Trigonal CdGeCS from first principles

This crystal was derived from CdSiCS (P3m1; itself made from AlN by substitution) by replacing Si by Ge.

How was it computed?
PBE: plane-wave DFT (VASP), gave the structure
PET-OMat-S: machine-learned potential, relaxed for itself

Computing times, on virtual CPUs of a shared server
Method | k-points | One run
PBE (VASP) | 13×13×6 | 88 s on 1 CPU
r2SCAN (VASP) | 13×13×6 | 4.2 min on 1 CPU
PET-OMat-S | n/a | under 1 s on 1 CPU
One run is the wall time to compute the 4-atom cell from scratch, at fixed geometry with those k-points, plus any analysis of its bands, orbitals and charges, which differs between methods.

The density of states is a broadened average over interpolated bands, and can be 20% or more from the value at the Fermi level itself. In a related crystal, the mean Fermi velocity still moved on a denser k-mesh. The formation energy's elemental references include diamond-cubic C and the S8 molecule. The Fermi velocity is from interpolated bands, which at times puts it 10 to 20% too low.

Where are the atoms?
The crystal is trigonal (P3m1). Its primitive cell in POSCAR format:
CdGeCS
1.0
3.8194 0 0
-1.9097 3.3077 0
0 0 6.4398
C Ge S Cd
1 1 1 1
Direct
0.6667 0.3333 0.3611
0.6667 0.3333 0.0734
0 0 0.8851
0 0 0.4404

What does the calculation predict?
Formation energy (eV/atom): PBE gives 0.651, PET-OMat-S gives 0.649
Volume per atom (Å³): PBE gives 20.34, PET-OMat-S gives 20.41
Bulk modulus (GPa): PET-OMat-S gives 48
Density of states at E_F (states/eV per atom): PBE gives 0.48
Mean Fermi velocity (10⁵ m/s): PBE gives 2.3

It has no band gap in PBE.

What is known of its stability?
At 0 K, PET-OMat-S finds no imaginary vibration in a supercell of 32 atoms. In PBE it is unstable against its elements.